Relaxed structures: SnNS3

A uniaxial stress strained SnNS3 along [11-20]. Positive strain is tensile. The atoms and the rest of the lattice relaxed, so that the only stress is the imposed one.

SnNS3 (R-3), relaxed in r2SCAN+rVV10 (VASP):
{"group": "R-3", "cell": {"a": 5.657, "c": 21.626}, "sites": [["N", "6c", 0, 0, 0.4064], ["S", "18f", 0.009, 0.6066, 0.2653], ["Sn", "6c", 0, 0, 0.1952]]}

SnNS3 (R-3), relaxed in rev-vdW-DF2 (VASP):
{"group": "R-3", "cell": {"a": 5.749, "c": 20.841}, "sites": [["N", "6c", 0, 0, 0.4087], ["S", "18f", 0.0094, 0.4095, 0.2645], ["Sn", "6c", 0, 0, 0.1899]]}

SnNS3 (R-3), -1.2% uniaxial strain along [11-20], relaxed in r2SCAN+rVV10 (VASP):
{"group": "P-1", "cell": {"a": 5.591, "b": 5.662, "c": 7.899, "alpha": 69.37, "beta": 69.88, "gamma": 60.85}, "sites": [["N", "2i", 0.4119, 0.396, 0.7808], ["S", "2i", 0.1404, 0.3308, 0.7919], ["S", "2i", 0.2746, 0.8727, 0.195], ["S", "2i", 0.3495, 0.7157, 0.7916], ["Sn", "2i", 0.1909, 0.1967, 0.4125]]}

SnNS3 (R-3), -1.2% uniaxial strain along [11-20], relaxed in rev-vdW-DF2 (VASP):
{"group": "P-1", "cell": {"a": 5.679, "b": 5.765, "c": 7.689, "alpha": 68.32, "beta": 68.83, "gamma": 60.54}, "sites": [["N", "2i", 0.4138, 0.4026, 0.7747], ["S", "2i", 0.1474, 0.3303, 0.7899], ["S", "2i", 0.2711, 0.8609, 0.2011], ["S", "2i", 0.3427, 0.7183, 0.793], ["Sn", "2i", 0.188, 0.1899, 0.4294]]}

SnNS3 (R-3), -2.4% uniaxial strain along [11-20], relaxed in r2SCAN+rVV10 (VASP):
{"group": "P-1", "cell": {"a": 5.523, "b": 5.662, "c": 7.875, "alpha": 69.76, "beta": 70.81, "gamma": 61.78}, "sites": [["N", "2i", 0.416, 0.3867, 0.7798], ["S", "2i", 0.1415, 0.3207, 0.7893], ["S", "2i", 0.2767, 0.8812, 0.1864], ["S", "2i", 0.3566, 0.7072, 0.7859], ["Sn", "2i", 0.1855, 0.1993, 0.41]]}

SnNS3 (R-3), -2.4% uniaxial strain along [11-20], relaxed in rev-vdW-DF2 (VASP):
{"group": "P-1", "cell": {"a": 5.611, "b": 5.767, "c": 7.683, "alpha": 68.53, "beta": 69.62, "gamma": 61.3}, "sites": [["N", "2i", 0.4153, 0.3971, 0.7748], ["S", "2i", 0.1455, 0.3246, 0.7884], ["S", "2i", 0.2728, 0.8658, 0.1958], ["S", "2i", 0.3471, 0.7122, 0.7905], ["Sn", "2i", 0.186, 0.1912, 0.4274]]}

SnNS3 (R-3), -3.6% uniaxial strain along [11-20], relaxed in r2SCAN+rVV10 (VASP):
{"group": "P-1", "cell": {"a": 5.457, "b": 5.672, "c": 7.831, "alpha": 70.17, "beta": 71.86, "gamma": 62.69}, "sites": [["N", "2i", 0.4215, 0.3791, 0.7771], ["S", "2i", 0.1436, 0.3119, 0.7856], ["S", "2i", 0.2775, 0.8876, 0.1786], ["S", "2i", 0.3643, 0.6994, 0.7804], ["Sn", "2i", 0.179, 0.202, 0.4073]]}

SnNS3 (R-3), -3.6% uniaxial strain along [11-20], relaxed in rev-vdW-DF2 (VASP):
{"group": "P-1", "cell": {"a": 5.542, "b": 5.775, "c": 7.668, "alpha": 68.78, "beta": 70.44, "gamma": 62.12}, "sites": [["N", "2i", 0.4162, 0.3919, 0.7748], ["S", "2i", 0.1429, 0.3187, 0.7871], ["S", "2i", 0.2755, 0.8697, 0.1903], ["S", "2i", 0.3507, 0.7066, 0.7875], ["Sn", "2i", 0.1836, 0.1931, 0.4245]]}

SnNS3 (R-3), -3.6% uniaxial strain along [11-20], other dimensions held, relaxed in r2SCAN+rVV10 (VASP):
{"group": "P-1", "cell": {"a": 5.455, "b": 5.608, "c": 7.874, "alpha": 69.53, "beta": 69.73, "gamma": 60.9}, "sites": [["N", "2i", 0.413, 0.3908, 0.7839], ["S", "2i", 0.1432, 0.7119, 0.7954], ["S", "2i", 0.253, 0.6741, 0.2082], ["S", "2i", 0.3418, 0.117, 0.8125], ["Sn", "2i", 0.2024, 0.1958, 0.4125]]}

SnNS3 (R-3), -3.6% uniaxial strain along [11-20], other dimensions held, relaxed in rev-vdW-DF2 (VASP):
{"group": "P-1", "cell": {"a": 5.541, "b": 5.697, "c": 7.662, "alpha": 68.58, "beta": 68.8, "gamma": 60.9}, "sites": [["N", "2i", 0.4132, 0.3965, 0.7785], ["S", "2i", 0.1474, 0.7149, 0.7953], ["S", "2i", 0.2554, 0.6748, 0.2079], ["S", "2i", 0.3361, 0.1278, 0.8086], ["Sn", "2i", 0.195, 0.1902, 0.4279]]}
